Relaxed structures: Ru5RhPt2

Films of Ru5RhPt2 with (11-20) faces were cut to different thicknesses. Each has the bulk's composition, and bare surfaces. The in-plane lattice was held at the bulk's, and all atoms relaxed.

The (11-20) surface of Ru5RhPt2 (P3m1), 4.1 Å film, relaxed in r2SCAN:
24
Lattice="17.5099 0 0 0 4.7096 0 0 0 15.707" pbc="T T F"
Pt 7.763 0.754 6.456
Pt 5.396 4.037 6.465
Rh 16.388 0.561 6.618
Ru 3.187 0.632 6.661
Ru 12.083 0.582 6.651
Ru 14.186 4.015 6.654
Ru 1.107 4.105 6.664
Ru 9.944 4.156 6.669
Pt 5.48 1.659 7.854
Ru 14.207 1.681 7.854
Ru 1.131 1.764 7.854
Ru 9.827 1.787 7.854
Ru 12.043 2.918 7.854
Rh 16.399 2.895 7.854
Ru 3.278 2.999 7.854
Pt 7.644 3.13 7.854
Ru 3.187 0.632 9.046
Ru 1.107 4.105 9.043
Ru 9.944 4.156 9.038
Ru 12.083 0.582 9.056
Rh 16.388 0.561 9.089
Ru 14.186 4.015 9.053
Pt 5.396 4.037 9.242
Pt 7.763 0.754 9.251

The (11-20) surface of Ru5RhPt2 (P3m1), 4.1 Å film, relaxed in PBEsol:
24
Lattice="17.4069 0 0 0 4.6888 0 0 0 15.707" pbc="T T F"
Pt 7.709 0.721 6.49
Pt 5.363 4.02 6.495
Ru 12.007 0.617 6.649
Rh 16.301 0.585 6.618
Ru 3.156 0.653 6.663
Ru 1.098 4.049 6.661
Ru 14.112 4.014 6.657
Ru 9.891 4.097 6.671
Ru 1.101 1.723 7.854
Pt 5.429 1.659 7.854
Ru 9.808 1.744 7.854
Ru 14.126 1.677 7.854
Ru 11.987 2.946 7.854
Rh 16.304 2.921 7.854
Ru 3.236 3.002 7.854
Pt 7.615 3.077 7.854
Ru 3.156 0.653 9.044
Ru 1.098 4.049 9.046
Ru 9.891 4.097 9.036
Ru 12.007 0.617 9.058
Rh 16.301 0.585 9.089
Ru 14.112 4.014 9.05
Pt 7.709 0.721 9.217
Pt 5.363 4.02 9.212

The (11-20) surface of Ru5RhPt2 (P3m1), 5.4 Å film, relaxed in r2SCAN:
32
Lattice="17.5099 0 0 0 4.7096 0 0 0 17.0606" pbc="T T F"
Pt 7.757 0.723 6.499
Pt 5.359 3.995 6.499
Rh 16.417 0.656 6.595
Ru 12.089 0.609 6.667
Ru 3.127 0.665 6.678
Ru 1.097 4.039 6.667
Ru 9.983 4.078 6.7
Ru 14.203 4.087 6.688
Pt 5.421 1.616 7.739
Pt 7.694 3.094 7.74
Rh 16.419 3.015 7.85
Ru 1.099 1.668 7.862
Ru 9.928 1.666 7.867
Ru 14.224 1.69 7.868
Ru 12.067 3.01 7.852
Ru 3.198 3.066 7.866
Ru 3.198 0.711 9.195
Ru 12.067 0.655 9.209
Rh 16.419 0.661 9.211
Ru 1.099 4.023 9.199
Ru 9.928 4.021 9.194
Ru 14.224 4.045 9.193
Pt 7.694 0.739 9.321
Pt 5.421 3.971 9.322
Ru 1.097 1.684 10.394
Ru 9.983 1.723 10.361
Ru 14.203 1.732 10.372
Ru 3.127 3.02 10.383
Ru 12.089 2.964 10.393
Rh 16.417 3.011 10.466
Pt 5.359 1.64 10.562
Pt 7.757 3.078 10.562

The (11-20) surface of Ru5RhPt2 (P3m1), 5.4 Å film, relaxed in PBEsol:
32
Lattice="17.4069 0 0 0 4.6888 0 0 0 17.0606" pbc="T T F"
Pt 7.708 0.723 6.518
Pt 5.332 3.971 6.519
Rh 16.319 0.676 6.606
Ru 12.013 0.625 6.663
Ru 3.115 0.682 6.672
Ru 1.095 4.009 6.664
Ru 9.918 4.035 6.694
Ru 14.121 4.047 6.688
Pt 5.388 1.606 7.752
Rh 16.321 3.023 7.849
Pt 7.651 3.08 7.75
Ru 1.087 1.65 7.863
Ru 9.876 1.643 7.868
Ru 14.138 1.664 7.862
Ru 11.999 3.013 7.853
Ru 3.175 3.065 7.867
Ru 3.175 0.72 9.194
Ru 11.999 0.669 9.208
Rh 16.321 0.679 9.211
Ru 1.087 3.994 9.198
Ru 9.876 3.988 9.193
Ru 14.138 4.008 9.198
Pt 7.651 0.735 9.31
Pt 5.388 3.95 9.309
Ru 1.095 1.664 10.397
Ru 9.918 1.691 10.366
Ru 14.121 1.703 10.373
Ru 3.115 3.027 10.389
Ru 12.013 2.969 10.397
Pt 5.332 1.626 10.542
Rh 16.319 3.02 10.455
Pt 7.708 3.067 10.542

The (11-20) surface of Ru5RhPt2 (P3m1), 6.8 Å film, relaxed in r2SCAN:
40
Lattice="17.5099 0 0 0 4.7096 0 0 0 18.4141" pbc="T T F"
Pt 5.356 4.026 6.55
Pt 7.771 0.662 6.553
Ru 12.11 0.711 6.618
Rh 16.417 0.756 6.613
Ru 1.099 3.996 6.646
Ru 3.09 0.719 6.661
Ru 10.027 3.988 6.674
Ru 14.177 4.011 6.659
Pt 5.387 1.646 7.748
Pt 7.742 3.034 7.746
Ru 9.996 1.624 7.837
Rh 16.393 3.098 7.84
Ru 1.039 1.666 7.862
Ru 14.228 1.657 7.857
Ru 12.099 3.044 7.852
Ru 3.16 3.076 7.853
Pt 7.753 0.714 9.207
Ru 3.101 0.806 9.207
Ru 12.087 0.755 9.207
Rh 16.401 0.759 9.207
Ru 1.098 3.945 9.207
Ru 10.029 3.88 9.207
Ru 14.167 3.933 9.207
Pt 5.383 3.971 9.207
Ru 9.996 1.624 10.577
Ru 1.039 1.666 10.553
Ru 14.228 1.657 10.558
Ru 12.099 3.044 10.562
Ru 3.16 3.076 10.561
Rh 16.393 3.098 10.574
Pt 5.387 1.646 10.666
Pt 7.742 3.034 10.668
Ru 10.027 3.988 11.74
Ru 3.09 0.719 11.753
Ru 12.11 0.711 11.796
Rh 16.417 0.756 11.801
Ru 1.099 3.996 11.768
Ru 14.177 4.011 11.755
Pt 7.771 0.662 11.861
Pt 5.356 4.026 11.864

The (11-20) surface of Ru5RhPt2 (P3m1), 6.8 Å film, relaxed in PBEsol:
40
Lattice="17.4069 0 0 0 4.6888 0 0 0 18.4141" pbc="T T F"
Pt 7.72 0.674 6.555
Ru 12.03 0.724 6.626
Rh 16.318 0.749 6.627
Pt 5.334 4.002 6.554
Ru 3.088 0.727 6.665
Ru 1.089 3.967 6.655
Ru 9.955 3.965 6.675
Ru 14.101 3.976 6.665
Pt 5.363 1.632 7.762
Ru 9.927 1.613 7.841
Pt 7.691 3.037 7.761
Rh 16.297 3.081 7.849
Ru 1.041 1.647 7.866
Ru 14.137 1.634 7.863
Ru 12.023 3.046 7.859
Ru 3.148 3.072 7.854
Pt 7.702 0.726 9.207
Ru 3.101 0.804 9.207
Ru 12.01 0.756 9.207
Rh 16.306 0.752 9.207
Ru 1.094 3.923 9.207
Pt 5.359 3.948 9.207
Ru 9.953 3.867 9.207
Ru 14.093 3.912 9.207
Ru 1.041 1.647 10.548
Ru 9.927 1.613 10.574
Ru 14.137 1.634 10.552
Ru 12.023 3.046 10.555
Ru 3.148 3.072 10.56
Rh 16.297 3.081 10.565
Pt 5.363 1.632 10.652
Pt 7.691 3.037 10.654
Ru 3.088 0.727 11.749
Ru 9.955 3.965 11.739
Ru 14.101 3.976 11.749
Ru 12.03 0.724 11.788
Rh 16.318 0.749 11.787
Ru 1.089 3.967 11.759
Pt 7.72 0.674 11.859
Pt 5.334 4.002 11.86
